Crystal record: Lu2MnNi2 (Immm)

Lu2MnNi2 was modelled from Sc2MnNi2 (Immm) by replacing Sc by Hf, then replacing Hf by Lu.

Method
r2SCAN: meta-GGA DFT (VASP), gave the structure
PBEsol: plane-wave DFT (VASP), relaxed for itself
PET-OMat-S: machine-learned potential, relaxed for itself
N12: plane-wave DFT (VASP), relaxed for itself

Computing times, on virtual CPUs of a shared Intel Xeon server
Method | k-points | One run
r2SCAN (VASP) | 12×12×12 | not given
PBEsol (VASP) | 12×12×12 | not given
N12 (VASP) | 12×12×12 | not given
PET-OMat-S | n/a | under 1 s on 1 CPU
PBEsol+DMFT (w2dynamics) | 10×10×10 | 16 min on 8 CPUs
One run is the wall time to compute the 5-atom cell from scratch, at fixed geometry with those k-points, plus any analysis of its bands, orbitals and charges, which differs between methods. DMFT's k-points and times are for primitive cells, which can have fewer atoms, and one run covers its bands and all the iterations of its loop.

r2SCAN tends to overstate a metal's moments. The formation energy's elemental references include antiferromagnetic fcc Mn. N12 is a nonseparable gradient functional of the Minnesota family, fitted to molecules and solids. The density of states is a broadened average over interpolated bands, and can be 20% or more from the value at the Fermi level itself. The spins were started parallel, and another order may lie lower.

Properties
Property | r2SCAN | PBEsol | PET-OMat-S | N12
Formation energy (eV/atom) | −0.388 | −0.292 | −0.363 | −0.274
Spin moment per atom (μB) | 0.80 | 0.65 | n/a | 0.56
Volume per atom (Å³) | 17.69 | 16.74 | 17.31 | 16.91
Bulk modulus (GPa) | n/a | n/a | 82 | n/a
Density of states within 0.4 eV of E_F (states/eV per atom) | 0.70 | 0.93 | n/a | 0.97

It has no band gap in r2SCAN. Dynamical mean-field theory (PBEsol+DMFT in w2dynamics; U = 6 eV and J = 0.76 eV on Mn d; U = 8.5 eV and J = 0.93 eV on Ni d; no 4f states) describes the paramagnet at 600 K. Such results depend on U and J. The paramagnet is a bad metal, in which d electrons of Mn scatter too strongly to form quasiparticles, so it has no mass enhancement. It has unscreened d moments of up to 3.4 μB.

Stability
At 0 K, PET-OMat-S finds no imaginary vibration in a supercell of 40 atoms.

Structure
The crystal is orthorhombic (Immm). Its primitive cell in JSON:
{"lattice_angstrom": [[-2.0707, 2.6723, 3.9962], [2.0707, -2.6723, 3.9962], [2.0707, 2.6723, -3.9962]], "species": ["Lu", "Lu", "Mn", "Ni", "Ni"], "fractional": [[0.2957, 0.2957, 0.0], [0.7043, 0.7043, 0.0], [0.0, 0.5, 0.5], [0.2739, 0.0, 0.2739], [0.7261, 0.0, 0.7261]]}